Relaxed structures: InAl3AsSb3

One point defect at a time was put into InAl3AsSb3: As-on-Al antisite (site 1 of 3); Al vacancy (site 2 of 3); Al vacancy (site 3 of 3). The perfect cell has 32 atoms. Its lattice was held, and the atoms relaxed.

InAl3AsSb3 (P1), relaxed in r2SCAN:
32
Lattice="5.8789 -2.1731 7.4132 7.1885 6.5193 -0.0025 -8.4981 2.1731 7.4183" pbc="T T T"
Sb 0.674 2.174 1.249
Al 3.312 2.173 1.713
Sb 3.805 4.346 3.223
In -0.612 2.172 3.702
In 6.576 4.345 3.7
Sb 0.072 -0.001 5.269
Sb 7.261 2.173 5.266
Sb 0.072 4.346 5.269
Al 2.689 0 5.709
Al -4.499 2.173 5.712
Al 2.689 4.346 5.709
As 3.279 2.173 6.948
As 10.468 4.346 6.945
As 3.279 6.519 6.948
As -3.91 4.346 6.95
Al 5.72 2.174 7.402
Al -1.469 4.347 7.405
Al 12.908 4.347 7.4
Al 5.72 6.52 7.402
Sb -0.635 2.174 8.665
Sb 6.553 4.347 8.662
Sb -0.635 6.52 8.665
Al 2.003 2.173 9.129
Al 9.191 4.346 9.127
Al 2.003 6.519 9.129
Sb 2.495 0 10.639
Sb -4.693 2.173 10.641
Sb 2.495 4.346 10.639
In -1.922 2.172 11.118
In 5.267 4.345 11.115
Sb -1.237 -0.001 12.684
Al 1.38 4.346 13.125

InAl3AsSb3 (P1), relaxed in PBEsol:
32
Lattice="5.8552 -2.1677 7.3776 7.1632 6.5032 -0.0055 -8.4713 2.1677 7.3885" pbc="T T T"
Sb 0.675 2.169 1.244
Al 3.304 2.168 1.704
Sb 3.792 4.335 3.208
In -0.61 2.167 3.686
In 6.553 4.335 3.681
Sb 0.068 -0.001 5.246
Sb 7.231 2.167 5.241
Sb 0.068 4.335 5.246
Al 2.679 -0.001 5.682
Al -4.485 2.167 5.687
Al 2.679 4.335 5.682
As 3.259 2.167 6.91
As -3.904 4.335 6.915
As 10.423 4.335 6.904
As 3.259 6.503 6.91
Al 5.692 2.169 7.37
Al -1.471 4.337 7.376
Al 12.856 4.337 7.365
Al 5.692 6.505 7.37
Sb -0.633 2.169 8.627
Sb 6.53 4.337 8.621
Sb -0.633 6.505 8.627
Al 1.996 2.168 9.087
Al 9.159 4.335 9.082
Al 1.996 6.503 9.087
Sb 2.483 0 10.591
Sb -4.68 2.168 10.596
Sb 2.483 4.335 10.591
In -1.918 2.167 11.069
In 5.245 4.335 11.064
Sb -1.24 -0.001 12.629
Al 1.37 4.335 13.065

A neutral As-on-Al antisite (site 1 of 3) in InAl3AsSb3 (P1), 32-atom cell, relaxed in r2SCAN:
32
Lattice="5.8789 -2.1731 7.4132 7.1885 6.5193 -0.0025 -8.4981 2.1731 7.4183" pbc="T T T"
Sb 0.805 2.237 1.254
Al 3.416 2.177 1.728
Sb 3.833 4.37 3.213
In -0.63 2.164 3.633
In 6.603 4.381 3.672
Sb 0.035 0.037 5.25
Sb 7.207 2.183 5.244
Sb 0.103 4.298 5.251
Al 2.625 -0.005 5.706
Al -4.405 2.179 5.727
Al 2.719 4.331 5.699
As -3.876 4.371 6.939
As 10.192 4.353 6.895
As 3.305 6.51 6.94
As 3.261 2.158 6.952
Al 5.698 2.178 7.394
Al -1.439 4.342 7.379
As 12.943 4.349 7.409
Al 5.729 6.516 7.411
Sb -0.656 2.176 8.693
Sb 6.473 4.34 8.718
Sb -0.514 6.461 8.678
Al 1.986 2.185 9.133
Al 9.103 4.342 9.106
Al 2.09 6.506 9.14
Sb 2.478 -0.004 10.607
Sb -4.708 2.16 10.657
Sb 2.475 4.34 10.674
In -1.954 2.16 11.15
In 5.225 4.326 11.191
Sb -1.128 -0.003 12.689
Al 1.304 4.367 13.127

A neutral As-on-Al antisite (site 1 of 3) in InAl3AsSb3 (P1), 32-atom cell, relaxed in PBEsol:
32
Lattice="5.8552 -2.1677 7.3776 7.1632 6.5032 -0.0055 -8.4713 2.1677 7.3885" pbc="T T T"
Sb 0.797 2.234 1.245
Al 3.403 2.171 1.715
Sb 3.822 4.355 3.197
In -0.63 2.156 3.615
In 6.586 4.369 3.648
Sb 0.035 0.033 5.23
Sb 7.184 2.185 5.225
Sb 0.1 4.28 5.227
Al 2.622 0.006 5.675
Al -4.403 2.172 5.705
Al 2.709 4.321 5.67
As 3.243 2.157 6.914
As 10.191 4.345 6.857
As -3.873 4.358 6.901
As 3.284 6.493 6.899
Al -1.442 4.325 7.348
Al 5.672 2.179 7.366
As 12.865 4.338 7.379
Al 5.703 6.501 7.381
Sb -0.517 6.441 8.632
Sb -0.658 2.169 8.661
Sb 6.455 4.334 8.681
Al 1.976 2.179 9.088
Al 9.079 4.33 9.067
Al 2.081 6.492 9.094
Sb 2.46 -0.004 10.562
Sb -4.696 2.157 10.607
Sb 2.463 4.33 10.62
In -1.952 2.158 11.109
In 5.203 4.312 11.143
Sb -1.149 -0.004 12.641
Al 1.304 4.348 13.063

A neutral Al vacancy (site 2 of 3) in InAl3AsSb3 (P1), 32-atom cell, relaxed in r2SCAN:
31
Lattice="5.8789 -2.1731 7.4132 7.1885 6.5193 -0.0025 -8.4981 2.1731 7.4183" pbc="T T T"
Al 3.294 2.139 1.701
Sb 3.579 -0.001 3.294
Sb 3.818 4.321 3.269
In -0.566 2.056 3.754
In 6.603 4.466 3.768
Sb 0.086 4.359 5.24
Sb 0.609 0.009 5.297
Sb 7.229 2.163 5.268
Al -4.48 2.174 5.68
Al 2.719 4.391 5.783
As 3.181 2.26 6.935
As -3.922 4.3 6.946
As 10.406 4.259 6.939
As 3.36 6.574 6.917
Al 5.836 6.516 7.285
Al 5.579 2.203 7.383
Al -1.487 4.32 7.389
Al 12.808 4.312 7.398
Sb 6.511 0.016 8.62
Sb 6.592 4.348 8.639
Sb -0.642 2.147 8.68
Sb -0.62 6.485 8.664
Al 2.037 2.222 9.122
Al 9.245 4.287 9.107
Al 2.039 6.565 9.104
Sb 2.529 -0.013 10.614
Sb 2.445 4.384 10.673
In -2.14 2.179 11.114
In 5.21 4.361 11.077
Sb -1.255 0.02 12.681
Al 1.379 4.315 13.202

A neutral Al vacancy (site 2 of 3) in InAl3AsSb3 (P1), 32-atom cell, relaxed in PBEsol:
31
Lattice="5.8552 -2.1677 7.3776 7.1632 6.5032 -0.0055 -8.4713 2.1677 7.3885" pbc="T T T"
Sb 0.631 2.176 1.204
Al 3.285 2.142 1.714
Sb 3.542 0.005 3.315
Sb 3.82 4.326 3.266
In -0.56 1.98 3.763
In 6.598 4.53 3.801
Sb 0.064 4.337 5.202
Sb 0.824 0.022 5.333
Sb 7.19 2.167 5.255
Al -4.475 2.166 5.652
Al 2.69 4.376 5.753
As 10.339 4.331 6.838
As 3.122 2.199 6.857
As -3.92 4.293 6.924
As 3.339 6.555 6.887
Al 5.827 6.488 7.185
Al 5.52 2.191 7.354
Al -1.485 4.31 7.37
Al 12.741 4.29 7.357
Sb -0.649 2.115 8.627
Sb 6.57 4.333 8.573
Sb -0.634 6.481 8.65
Al 9.227 4.266 9.037
Al 2.026 2.205 9.077
Al 2.02 6.558 9.071
Sb 2.522 -0.027 10.563
Sb 2.407 4.369 10.621
In 5.172 4.353 11.003
In -2.138 2.174 11.06
Sb -1.27 0.019 12.622
Al 1.364 4.32 13.161

A neutral Al vacancy (site 3 of 3) in InAl3AsSb3 (P1), 32-atom cell, relaxed in r2SCAN:
31
Lattice="5.8789 -2.1731 7.4132 7.1885 6.5193 -0.0025 -8.4981 2.1731 7.4183" pbc="T T T"
Sb 0.665 2.197 1.252
Al 3.32 2.173 1.706
Sb 3.804 4.397 3.199
In -0.72 2.206 3.696
In 6.566 4.352 3.697
Sb 0.074 0.019 5.276
Sb 7.294 2.163 5.262
Sb 0.096 4.357 5.28
Al 2.733 0.079 5.704
Al -4.487 2.139 5.724
Al 2.743 4.296 5.705
As 3.245 2.185 6.94
As -3.9 4.327 6.965
As 10.451 4.394 6.952
As 3.286 6.486 6.963
Al 5.636 2.176 7.366
Al 12.884 4.349 7.414
Al -1.463 0.075 7.462
Al -1.447 4.242 7.456
Sb -0.631 6.491 8.646
Sb -0.338 2.154 8.717
Sb 6.536 4.348 8.652
Al 9.177 4.454 9.135
Al 2.012 6.408 9.146
Sb 2.401 0.175 10.633
Sb -4.677 2.136 10.613
Sb 2.401 4.134 10.609
In -1.894 2.173 11.041
In 5.148 4.332 11.106
Sb -1.253 0.009 12.683
Al 1.439 4.362 13.134

A neutral Al vacancy (site 3 of 3) in InAl3AsSb3 (P1), 32-atom cell, relaxed in PBEsol:
31
Lattice="5.8552 -2.1677 7.3776 7.1632 6.5032 -0.0055 -8.4713 2.1677 7.3885" pbc="T T T"
Sb 0.657 2.198 1.247
Al 3.305 2.166 1.704
Sb 3.788 4.385 3.194
In -0.753 2.2 3.68
In 6.546 4.34 3.677
Sb 7.264 2.141 5.226
Sb 0.07 0.029 5.261
Sb 0.089 4.349 5.266
Al 2.727 0.094 5.692
Al -4.464 2.132 5.674
Al 2.74 4.284 5.702
As -3.89 4.308 6.933
As 10.396 4.379 6.911
As 3.278 6.483 6.937
As 3.179 2.186 7
Al 5.594 2.176 7.328
Al 12.828 4.344 7.365
Al -1.452 0.102 7.462
Al -1.447 4.193 7.455
Sb 6.515 4.341 8.612
Sb -0.623 6.47 8.591
Sb -0.18 2.146 8.681
Al 9.153 4.454 9.114
Al 2.012 6.381 9.122
Sb 2.355 0.251 10.532
Sb 2.346 4.048 10.507
Sb -4.665 2.132 10.574
In -1.879 2.168 10.93
In 5.085 4.319 11.044
Sb -1.255 0.009 12.603
Al 1.44 4.341 13.057
